Relaxed structures: Ti2NbVSi4

The amount of Pb in Ti2NbVSi4 was varied, by putting it in place of one Ti atom (next to 4 Nb and 8 Si) in cells of 32 and 16 atoms. In each cell the atoms and the lattice relaxed.

Ti2NbVSi4 (Pmmm), relaxed in rMS-RPBEl (VASP):
{"group": "Pmmm", "cell": {"a": 3.509, "b": 4.412, "c": 7.517}, "sites": [["Nb", "1d", 0.5, 0, 0.5], ["Si", "2q", 0, 0, 0.2423], ["Si", "2t", 0.5, 0.5, 0.2431], ["Ti", "1b", 0.5, 0, 0], ["Ti", "1g", 0, 0.5, 0.5], ["V", "1e", 0, 0.5, 0]]}

Ti2NbVSi4 (Pmmm), relaxed in LDA (SIESTA):
{"group": "Pmmm", "cell": {"a": 3.468, "b": 4.303, "c": 7.429}, "sites": [["Nb", "1d", 0.5, 0, 0.5], ["Si", "2q", 0, 0, 0.2407], ["Si", "2t", 0.5, 0.5, 0.2418], ["Ti", "1b", 0.5, 0, 0], ["Ti", "1g", 0, 0.5, 0.5], ["V", "1e", 0, 0.5, 0]]}

Pb substituting for Ti (next to 4 Nb and 8 Si) in Ti2NbVSi4 (Pmmm), 12.5% Pb, relaxed in r2SCAN (VASP):
{"group": "Fmmm", "cell": {"a": 9.011, "b": 14.149, "c": 14.941}, "sites": [["Nb", "16o", 0.2493, 0.1262, 0], ["Pb", "4b", 0, 0, 0.5], ["Si", "16j", 0.25, 0.25, 0.1286], ["Si", "16m", 0, 0.1272, 0.1286], ["Si", "16m", 0, 0.1307, 0.3653], ["Si", "16n", 0.2082, 0, 0.1306], ["Ti", "4a", 0, 0, 0], ["Ti", "8h", 0, 0.2494, 0], ["Ti", "16k", 0.25, 0.1247, 0.25], ["V", "8c", 0, 0.25, 0.25], ["V", "8i", 0, 0, 0.2505]]}

Pb substituting for Ti (next to 4 Nb and 8 Si) in Ti2NbVSi4 (Pmmm), 12.5% Pb, relaxed in PBEsol (VASP):
{"group": "Fmmm", "cell": {"a": 8.903, "b": 14.063, "c": 14.921}, "sites": [["Nb", "16o", 0.2494, 0.1264, 0], ["Pb", "4b", 0, 0, 0.5], ["Si", "16j", 0.25, 0.25, 0.1288], ["Si", "16m", 0, 0.1274, 0.1285], ["Si", "16m", 0, 0.1302, 0.3653], ["Si", "16n", 0.213, 0, 0.1307], ["Ti", "4a", 0, 0, 0], ["Ti", "8h", 0, 0.2493, 0], ["Ti", "16k", 0.25, 0.1248, 0.25], ["V", "8c", 0, 0.25, 0.25], ["V", "8i", 0, 0, 0.25]]}

Pb substituting for Ti (next to 4 Nb and 8 Si) in Ti2NbVSi4 (Pmmm), 12.5% Pb, relaxed in rMS-RPBEl (VASP):
{"group": "Fmmm", "cell": {"a": 8.997, "b": 14.152, "c": 15.041}, "sites": [["Nb", "16o", 0.2491, 0.1262, 0], ["Pb", "4b", 0, 0, 0.5], ["Si", "16j", 0.25, 0.25, 0.1283], ["Si", "16m", 0, 0.1274, 0.1284], ["Si", "16m", 0, 0.1299, 0.3657], ["Si", "16n", 0.2142, 0, 0.1304], ["Ti", "4a", 0, 0, 0], ["Ti", "8h", 0, 0.2499, 0.5], ["Ti", "16k", 0.25, 0.1249, 0.25], ["V", "8c", 0, 0.25, 0.25], ["V", "8i", 0, 0, 0.2502]]}

Pb substituting for Ti (next to 4 Nb and 8 Si) in Ti2NbVSi4 (Pmmm), 12.5% Pb, relaxed in LDA (SIESTA):
{"group": "Fmmm", "cell": {"a": 8.859, "b": 13.986, "c": 14.846}, "sites": [["Nb", "16o", 0.2484, 0.1266, 0], ["Pb", "4b", 0, 0, 0.5], ["Si", "16j", 0.25, 0.25, 0.1291], ["Si", "16m", 0, 0.1275, 0.1287], ["Si", "16m", 0, 0.1303, 0.3649], ["Si", "16n", 0.2127, 0, 0.1308], ["Ti", "4a", 0, 0, 0], ["Ti", "8h", 0, 0.2495, 0], ["Ti", "16k", 0.25, 0.1247, 0.25], ["V", "8c", 0, 0.25, 0.25], ["V", "8i", 0, 0, 0.25]]}

Pb substituting for Ti (next to 4 Nb and 8 Si) in Ti2NbVSi4 (Pmmm), 25% Pb, relaxed in r2SCAN (VASP):
{"group": "Cmmm", "cell": {"a": 7.097, "b": 9.087, "c": 7.577}, "sites": [["Nb", "4f", 0.25, 0.25, 0.5], ["Pb", "2d", 0, 0, 0.5], ["Si", "8n", 0, 0.2895, 0.24], ["Si", "8o", 0.244, 0.5, 0.2288], ["Ti", "2c", 0, 0.5, 0.5], ["Ti", "4e", 0.25, 0.25, 0], ["V", "2a", 0, 0, 0], ["V", "2b", 0, 0.5, 0]]}

Pb substituting for Ti (next to 4 Nb and 8 Si) in Ti2NbVSi4 (Pmmm), 25% Pb, relaxed in PBEsol (VASP):
{"group": "Cmmm", "cell": {"a": 7.064, "b": 8.958, "c": 7.557}, "sites": [["Nb", "4f", 0.25, 0.25, 0.5], ["Pb", "2d", 0, 0, 0.5], ["Si", "8n", 0, 0.284, 0.2393], ["Si", "8o", 0.2445, 0.5, 0.229], ["Ti", "2c", 0, 0.5, 0.5], ["Ti", "4e", 0.25, 0.25, 0], ["V", "2a", 0, 0, 0], ["V", "2b", 0, 0.5, 0]]}

Pb substituting for Ti (next to 4 Nb and 8 Si) in Ti2NbVSi4 (Pmmm), 25% Pb, relaxed in rMS-RPBEl (VASP):
{"group": "Cmmm", "cell": {"a": 7.124, "b": 9.022, "c": 7.609}, "sites": [["Nb", "4f", 0.25, 0.25, 0.5], ["Pb", "2d", 0, 0, 0.5], ["Si", "8n", 0, 0.2828, 0.2399], ["Si", "8o", 0.244, 0.5, 0.2301], ["Ti", "2c", 0, 0.5, 0.5], ["Ti", "4e", 0.25, 0.25, 0], ["V", "2a", 0, 0, 0], ["V", "2b", 0, 0.5, 0]]}

Pb substituting for Ti (next to 4 Nb and 8 Si) in Ti2NbVSi4 (Pmmm), 25% Pb, relaxed in LDA (SIESTA):
{"group": "Cmmm", "cell": {"a": 7.024, "b": 8.926, "c": 7.523}, "sites": [["Nb", "4f", 0.25, 0.25, 0.5], ["Pb", "2d", 0, 0, 0.5], ["Si", "8n", 0, 0.2846, 0.239], ["Si", "8o", 0.2445, 0.5, 0.228], ["Ti", "2c", 0, 0.5, 0.5], ["Ti", "4e", 0.25, 0.25, 0], ["V", "2a", 0, 0, 0], ["V", "2b", 0, 0.5, 0]]}
